Relaxed structures: AuSn4

In AuSn4, every Sn atom was replaced by Cd, Sb or Bi. Each began in the structure of AuSn4, and the atoms and the lattice relaxed within its symmetry.

AuBi4 (Ccce), unstable to distortion according to a learned potential, relaxed in PBE (VASP):
{"group": "Ccce", "origin": 2, "cell": {"a": 6.714, "b": 13.335, "c": 6.852}, "sites": [["Au", "4b", 0, 0.25, 0.75], ["Bi", "16i", 0.1872, 0.1161, 0.0844]]}

AuBi4 (Ccce), held on the lattice of AuSn4, relaxed in PBE (VASP):
{"group": "Ccce", "origin": 2, "cell": {"a": 6.608, "b": 11.981, "c": 6.658}, "sites": [["Au", "4b", 0, 0.25, 0.75], ["Bi", "16i", 0.1652, 0.1178, 0.0842]]}
